Relaxed structures: InSe

A uniaxial stress strained InSe along [1-100]. Positive strain is tensile. The atoms and the rest of the lattice relaxed, so that the only stress is the imposed one.

InSe (P63/mmc), relaxed in optB88-vdW (CP2K):
{"group": "P6_3/mmc", "cell": {"a": 4.096, "c": 17.093}, "sites": [["In", "4f", "1/3", "2/3", 0.1672], ["Se", "4f", "1/3", "2/3", 0.5913]]}

InSe (P63/mmc), -1% uniaxial strain along [1-100], relaxed in HSE06+D3 (VASP):
{"group": "Cmcm", "cell": {"a": 4.038, "b": 6.905, "c": 17.258}, "sites": [["In", "8f", 0, 0.3332, 0.6692], ["Se", "8f", 0, 0.3319, 0.0964]]}

InSe (P63/mmc), -1% uniaxial strain along [1-100], relaxed in rVV10 (our DFT code):
{"group": "Cmcm", "cell": {"a": 4.12, "b": 7.054, "c": 16.923}, "sites": [["In", "8f", 0, 0.3334, 0.6662], ["Se", "8f", 0, 0.3318, 0.0897]]}

InSe (P63/mmc), -1% uniaxial strain along [1-100], relaxed in r2SCAN+D3(BJ) (our DFT code):
{"group": "Cmcm", "cell": {"a": 4.033, "b": 6.895, "c": 16.994}, "sites": [["In", "8f", 0, 0.3336, 0.6681], ["Se", "8f", 0, 0.3314, 0.0932]]}

InSe (P63/mmc), -1% uniaxial strain along [1-100], relaxed in LDA (GPAW):
{"group": "Cmcm", "cell": {"a": 3.968, "b": 6.784, "c": 16.439}, "sites": [["In", "8f", 0, 0.3347, 0.6669], ["Se", "8f", 0, 0.3303, 0.089]]}

InSe (P63/mmc), -1% uniaxial strain along [1-100], relaxed in r2SCAN+D3(BJ)-ATM (our DFT code):
{"group": "Cmcm", "cell": {"a": 4.038, "b": 6.903, "c": 17.063}, "sites": [["In", "8f", 0, 0.334, 0.6683], ["Se", "8f", 0, 0.3311, 0.0939]]}

InSe (P63/mmc), +1% uniaxial strain along [1-100], relaxed in HSE06+D3 (VASP):
{"group": "Cmcm", "cell": {"a": 4.016, "b": 7.045, "c": 17.178}, "sites": [["In", "8f", 0, 0.33, 0.1688], ["Se", "8f", 0, 0.3382, 0.5966]]}

InSe (P63/mmc), +2% uniaxial strain along [1-100], relaxed in HSE06+D3 (VASP):
{"group": "Cmcm", "cell": {"a": 4.006, "b": 7.115, "c": 17.129}, "sites": [["In", "8f", 0, 0.33, 0.1685], ["Se", "8f", 0, 0.3396, 0.5966]]}

InSe (P63/mmc), +2% uniaxial strain along [1-100], relaxed in rVV10 (our DFT code):
{"group": "Cmcm", "cell": {"a": 4.092, "b": 7.268, "c": 16.766}, "sites": [["In", "8f", 0, 0.3301, 0.1653], ["Se", "8f", 0, 0.3395, 0.5898]]}

InSe (P63/mmc), +2% uniaxial strain along [1-100], relaxed in r2SCAN+D3(BJ) (our DFT code):
{"group": "Cmcm", "cell": {"a": 3.999, "b": 7.104, "c": 16.867}, "sites": [["In", "8f", 0, 0.3304, 0.1674], ["Se", "8f", 0, 0.3392, 0.5935]]}

InSe (P63/mmc), +2% uniaxial strain along [1-100], relaxed in LDA (GPAW):
{"group": "Cmcm", "cell": {"a": 3.935, "b": 6.989, "c": 16.308}, "sites": [["In", "8f", 0, 0.3319, 0.1662], ["Se", "8f", 0, 0.3378, 0.5892]]}

InSe (P63/mmc), +2% uniaxial strain along [1-100], relaxed in r2SCAN+D3(BJ)-ATM (our DFT code):
{"group": "Cmcm", "cell": {"a": 4.004, "b": 7.113, "c": 16.934}, "sites": [["In", "8f", 0, 0.3313, 0.1676], ["Se", "8f", 0, 0.3383, 0.5941]]}

InSe (P63/mmc), +2% uniaxial strain along [1-100], relaxed in optB88-vdW (CP2K):
{"group": "Cmcm", "cell": {"a": 4.076, "b": 7.235, "c": 16.987}, "sites": [["In", "8f", 0, 0.3311, 0.1666], ["Se", "8f", 0, 0.3384, 0.5913]]}

InSe (P63/mmc), +2% uniaxial strain along [1-100], other dimensions held, relaxed in HSE06+D3 (VASP):
{"group": "Cmcm", "cell": {"a": 4.027, "b": 7.115, "c": 17.205}, "sites": [["In", "8f", 0, 0.332, 0.1688], ["Se", "8f", 0, 0.3369, 0.5975]]}

InSe (P63/mmc), +2% uniaxial strain along [1-100], other dimensions held, relaxed in rVV10 (our DFT code):
{"group": "Cmcm", "cell": {"a": 4.114, "b": 7.268, "c": 16.857}, "sites": [["In", "8f", 0, 0.3319, 0.1656], ["Se", "8f", 0, 0.337, 0.5906]]}

InSe (P63/mmc), +2% uniaxial strain along [1-100], other dimensions held, relaxed in r2SCAN+D3(BJ) (our DFT code):
{"group": "Cmcm", "cell": {"a": 4.021, "b": 7.104, "c": 16.955}, "sites": [["In", "8f", 0, 0.3322, 0.1677], ["Se", "8f", 0, 0.3368, 0.5944]]}

InSe (P63/mmc), +2% uniaxial strain along [1-100], other dimensions held, relaxed in LDA (GPAW):
{"group": "Cmcm", "cell": {"a": 3.956, "b": 6.989, "c": 16.402}, "sites": [["In", "8f", 0, 0.3319, 0.1665], ["Se", "8f", 0, 0.3372, 0.5902]]}

InSe (P63/mmc), +2% uniaxial strain along [1-100], other dimensions held, relaxed in r2SCAN+D3(BJ)-ATM (our DFT code):
{"group": "Cmcm", "cell": {"a": 4.026, "b": 7.113, "c": 17.022}, "sites": [["In", "8f", 0, 0.332, 0.1679], ["Se", "8f", 0, 0.337, 0.595]]}
